Crystal record: Ca4As2BrI (R-3m)

Ca4As2BrI was derived from Sr4N2BrI (R-3m) by replacing N by As, then replacing Sr by Ca.

How was it computed?
Our DFT code relaxed the cell in r2SCAN, with our DFT code's soft PAW datasets, plane waves to 500 eV, Gaussian smearing of 0.02 eV. That geometry also served for the hybrid HSE06 (our DFT code) and the hybrid r2SCAN0+SOC (our DFT code). A copy was also relaxed with PBEsol (our DFT code).

Computing times, on virtual CPUs of a shared AMD EPYC server
Method | k-points | One run
r2SCAN (our DFT code) | 7×7×7 | 73 s on 1 CPU
PBEsol (our DFT code) | 7×7×7 | 46 s on 1 CPU
LAK (VASP) | 7×7×7 | not given
mBEEF (VASP) | 7×7×7 | not given
HSE06 (our DFT code) | 4×4×4 | 46 s on 2 CPUs
r2SCAN0+SOC (our DFT code) | 4×4×4 | 3.7 min on 8 CPUs
One run is the wall time to compute the 8-atom cell from scratch, at fixed geometry with those k-points, plus any analysis of its bands, orbitals and charges, which differs between methods.

The formation energy's elemental references include the Br2 molecule and the I2 molecule. r2SCAN0 is a global hybrid on r2SCAN. r2SCAN0 typically makes a semiconductor's gap 0.7 eV too wide.

What does the calculation predict?
Property | Method and value
Band gap (eV) | r2SCAN gives 1.85, HSE06 gives 2.23, PBEsol gives 1.34, r2SCAN0+SOC gives 3.03
Formation energy (eV/atom) | r2SCAN gives −1.780, PBEsol gives −1.563
Volume per atom (Å³) | r2SCAN gives 29.67, PBEsol gives 28.56
Mean static permittivity | r2SCAN gives 12.2, PBEsol gives 13.3
Bulk modulus (GPa) | PBEsol gives 34
Harmonic-mean electron mass (m_e) | r2SCAN gives 0.457, PBEsol gives 0.420

In r2SCAN the gap is indirect; the valence edge is mainly As p; the conduction edge is mainly Ca d.

What is known of its stability?
At 0 K, r2SCAN finds no imaginary vibration at the zone centre.

Where are the atoms?
The crystal is trigonal (R-3m). Its primitive cell in extended XYZ format, in Å:
8
Lattice="-4.3478 0 0 2.1739 -3.7653 0 2.1739 1.2551 14.4976" pbc="T T T"
As 0 0 10.751
As 0 -2.51 3.747
Br 2.174 -1.255 7.249
Ca 0 0 5.202
Ca 0 -2.51 9.295
Ca -2.174 -1.255 2.294
Ca 2.174 -1.255 12.203
I 0 0 0